Hexagonal ScURe4 from first principles

This crystal was modelled from URe2 (P63/mmc) by replacing 50% of the U by Sc in an ordered pattern.

We optimised the atoms and lattice with plane-wave PBEsol in our DFT code, keeping the symmetry. We then ran the hybrid HSE06 (our DFT code) on the result.

Computing times, on virtual CPUs of a shared AMD EPYC server
Method | k-points | One run
PBEsol (our DFT code) | 7×7×4 | 2.1 min on 2 CPUs
mBEEF (VASP) | 7×7×4 | not given
HSE06 (our DFT code) | 7×7×4 | 6 min on 16 CPUs
One run is the wall time to compute the 12-atom cell from scratch, at fixed geometry with those k-points, plus any analysis of its bands, orbitals and charges, which differs between methods.

In compounds of U, Np and Pu the orbital moment opposes the spin and is usually the larger, so a spin moment doesn't compare with a measured moment. Several 5f metals to which DFT gives moments, such as δ-Pu and UAl2, really have no magnetic order. Spin-orbit coupling is strong in a 5f shell, and a method leaves it out unless its name or settings say otherwise. PBEsol: Without a Hubbard U, the 5f levels lie too near the Fermi level, and PBEsol's volumes for magnetic 5f compounds are typically 4 to 5% below the measured ones. HSE06: A partly filled 5f shell can settle in one of several states, which need not be the lowest, nor the same in every cell. HSE06 tends to make a metal's bands too wide and its moments too large, so a GGA is often nearer to measurement. Bulk ScURe4 was computed with parallel spins. At its relaxed geometry under PBEsol, the lower of two antiparallel starts ends within 15 meV per magnetic atom, so the true order is left open.

The crystal is hexagonal (P63mc). Its primitive cell in extended XYZ format, in Å:
12
Lattice="0 2.6472 -4.585 0 2.6472 4.585 8.5986 0 0" pbc="T T T"
Re 0.027 0 0
Re 4.327 0 0
Re 6.461 1.36 0.785
Re 6.461 3.934 0.785
Re 6.461 2.647 3.015
Re 2.162 3.934 -0.785
Re 2.162 1.36 -0.785
Re 2.162 2.647 -3.015
Sc 8.034 2.647 -1.528
Sc 3.735 2.647 1.528
U 0.501 2.647 1.528
U 4.8 2.647 -1.528

Method | Formation energy (eV/atom) | Spin moment per atom (μB) | Volume per atom (Å³)
PBEsol | −0.025 | 0.22 | 17.39
HSE06 | n/a | 0.27 | n/a

It has no band gap in PBEsol, and the states at the Fermi level are mainly U f and Re d. It has none in HSE06 either. r2SCAN in our DFT code has no result, as its electronic state failed the program's own checks.

At 0 K, the machine-learned potential MACE-MPA-0 finds no imaginary vibration in a supercell of 48 atoms.